Relaxed structures: WMoSi2

Films of WMoSi2 with (110) faces were cut to different thicknesses. Each has the bulk's composition, and bare surfaces. The in-plane lattice was held at the bulk's, and all atoms relaxed.

WMoSi2 (P4mm), relaxed in PBEsol:
{"group": "P4mm", "cell": {"a": 3.159, "c": 5.547}, "sites": [["Mo", "1b", 0.5, 0.5, 0.2985], ["Si", "1a", 0, 0, 0.5224], ["Si", "1b", 0.5, 0.5, 0.7736], ["W", "1a", 0, 0, 0.001]]}

WMoSi2 (P4mm), relaxed in r2SCAN+SOC:
{"group": "P4mm", "cell": {"a": 3.174, "c": 5.539}, "sites": [["Mo", "1b", 0.5, 0.5, 0.2986], ["Si", "1a", 0, 0, 0.5232], ["Si", "1b", 0.5, 0.5, 0.7733], ["W", "1a", 0, 0, 0.0004]]}

The (110) surface of WMoSi2 (P4mm), 6.7 Å film, relaxed in r2SCAN:
12
Lattice="5.5334 0 0 0 4.4918 0 0 0 17.4664" pbc="T T F"
Si 1.231 0 6.369
Si 2.638 2.246 6.412
Mo 3.965 0 6.583
W 5.459 2.246 6.626
Si 2.595 0 8.733
W 5.522 0 8.733
Si 1.318 2.246 8.733
Mo 3.894 2.246 8.733
W 5.459 2.246 10.841
Mo 3.965 0 10.884
Si 1.231 0 11.097
Si 2.638 2.246 11.054

The (110) surface of WMoSi2 (P4mm), 6.7 Å film, relaxed in PBEsol:
12
Lattice="5.5472 0 0 0 4.4671 0 0 0 17.4664" pbc="T T F"
Si 1.238 0 6.381
Si 2.646 2.234 6.42
Mo 3.974 0 6.598
W 5.469 2.234 6.638
Si 2.602 0 8.733
W 5.537 0 8.733
Si 1.322 2.234 8.733
Mo 3.899 2.234 8.733
W 5.469 2.234 10.828
Mo 3.974 0 10.869
Si 2.646 2.234 11.047
Si 1.238 0 11.085

The (110) surface of WMoSi2 (P4mm), 8.9 Å film, relaxed in r2SCAN:
16
Lattice="5.5334 0 0 0 4.4918 0 0 0 19.6996" pbc="T T F"
Si 1.205 0 6.362
Si 2.651 2.246 6.416
Mo 3.968 0 6.574
W 5.443 2.246 6.618
Si 2.609 0 8.676
Si 1.303 2.246 8.706
W 0.001 0 8.752
Mo 3.895 2.246 8.759
Mo 3.895 0 10.941
W 0.001 2.246 10.948
Si 1.303 0 10.993
Si 2.609 2.246 11.024
W 5.443 0 13.082
Mo 3.968 2.246 13.126
Si 2.651 0 13.284
Si 1.205 2.246 13.338

The (110) surface of WMoSi2 (P4mm), 8.9 Å film, relaxed in PBEsol:
16
Lattice="5.5472 0 0 0 4.4671 0 0 0 19.6996" pbc="T T F"
Si 1.211 0 6.38
Si 2.66 2.234 6.43
Mo 3.978 0 6.593
W 5.454 2.234 6.636
Si 2.618 0 8.684
Si 1.306 2.234 8.714
W 5.546 0 8.758
Mo 3.903 2.234 8.765
Mo 3.903 0 10.935
W 5.546 2.234 10.942
Si 1.306 0 10.986
Si 2.618 2.234 11.016
W 5.454 0 13.064
Mo 3.978 2.234 13.107
Si 2.66 0 13.27
Si 1.211 2.234 13.319

The (110) surface of WMoSi2 (P4mm), 11.2 Å film, relaxed in r2SCAN:
20
Lattice="5.5334 0 0 0 4.4918 0 0 0 21.9328" pbc="T T F"
Si 1.212 0 6.38
Si 2.646 2.246 6.422
Mo 3.968 0 6.561
W 5.438 2.246 6.603
Si 2.615 0 8.688
W 5.529 0 8.739
Si 1.292 2.246 8.706
Mo 3.895 2.246 8.742
Si 1.274 0 10.966
Mo 3.877 0 10.966
W 0.017 2.246 10.966
Si 2.636 2.246 10.966
Si 2.615 0 13.245
W 5.529 0 13.194
Si 1.292 2.246 13.227
Mo 3.895 2.246 13.191
W 5.438 2.246 15.33
Mo 3.968 0 15.372
Si 2.646 2.246 15.51
Si 1.212 0 15.553

The (110) surface of WMoSi2 (P4mm), 11.2 Å film, relaxed in PBEsol:
20
Lattice="5.5472 0 0 0 4.4671 0 0 0 21.9328" pbc="T T F"
Si 1.216 0 6.4
Si 2.655 2.234 6.442
Mo 3.979 0 6.585
W 5.448 2.234 6.626
Si 2.623 0 8.699
Si 1.295 2.234 8.718
W 5.541 0 8.752
Mo 3.903 2.234 8.754
Si 1.277 0 10.966
Mo 3.885 0 10.966
W 0.014 2.234 10.966
Si 2.646 2.234 10.966
Si 2.623 0 13.233
W 5.541 0 13.181
Si 1.295 2.234 13.215
Mo 3.903 2.234 13.178
Mo 3.979 0 15.348
W 5.448 2.234 15.307
Si 1.216 0 15.532
Si 2.655 2.234 15.491

The (110) surface of WMoSi2 (P4mm), 13.4 Å film, relaxed in r2SCAN:
24
Lattice="5.5334 0 0 0 4.4918 0 0 0 24.166" pbc="T T F"
Si 1.21 0 6.37
Si 2.648 2.246 6.411
Mo 3.968 0 6.558
W 5.437 2.246 6.598
Si 2.612 0 8.686
W 5.525 0 8.73
Si 1.291 2.246 8.704
Mo 3.896 2.246 8.734
Si 1.262 0 10.967
Mo 3.881 0 10.954
W 0.009 2.246 10.957
Si 2.643 2.246 10.974
W 0.009 0 13.21
Si 2.643 0 13.192
Si 1.262 2.246 13.199
Mo 3.881 2.246 13.212
Mo 3.896 0 15.432
W 5.525 2.246 15.436
Si 1.291 0 15.462
Si 2.612 2.246 15.48
W 5.437 0 17.568
Mo 3.968 2.246 17.608
Si 2.648 0 17.755
Si 1.21 2.246 17.796

The (110) surface of WMoSi2 (P4mm), 13.4 Å film, relaxed in PBEsol:
24
Lattice="5.5472 0 0 0 4.4671 0 0 0 24.166" pbc="T T F"
Si 1.214 0 6.396
Si 2.657 2.234 6.436
Mo 3.977 0 6.589
W 5.448 2.234 6.627
Si 2.621 0 8.702
W 5.536 0 8.748
Si 1.295 2.234 8.721
Mo 3.905 2.234 8.753
Si 1.264 0 10.972
Mo 3.891 0 10.959
W 0.005 2.234 10.962
Si 2.653 2.234 10.979
W 0.005 0 13.204
Si 2.653 0 13.187
Si 1.264 2.234 13.194
Mo 3.891 2.234 13.207
Si 1.295 0 15.446
Mo 3.905 0 15.413
W 5.536 2.234 15.418
Si 2.621 2.234 15.464
W 5.448 0 17.539
Mo 3.977 2.234 17.578
Si 2.657 0 17.73
Si 1.214 2.234 17.77

The (110) surface of WMoSi2 (P4mm), 13.4 Å film, relaxed in r2SCAN+SOC:
24
Lattice="5.5399 0 0 0 4.4887 0 0 0 24.166" pbc="T T F"
Si 1.212 0 6.371
Si 2.651 2.244 6.416
Mo 3.971 0 6.561
W 5.447 2.244 6.603
Si 2.615 0 8.687
W 5.533 0 8.731
Si 1.293 2.244 8.707
Mo 3.897 2.244 8.737
Si 1.264 0 10.968
Mo 3.884 0 10.954
W 0.01 2.244 10.957
Si 2.645 2.244 10.975
W 0.01 0 13.209
Si 2.645 0 13.191
Si 1.264 2.244 13.198
Mo 3.884 2.244 13.212
Mo 3.897 0 15.429
W 5.533 2.244 15.435
Si 1.293 0 15.459
Si 2.615 2.244 15.479
W 5.447 0 17.564
Mo 3.971 2.244 17.605
Si 2.651 0 17.75
Si 1.212 2.244 17.795
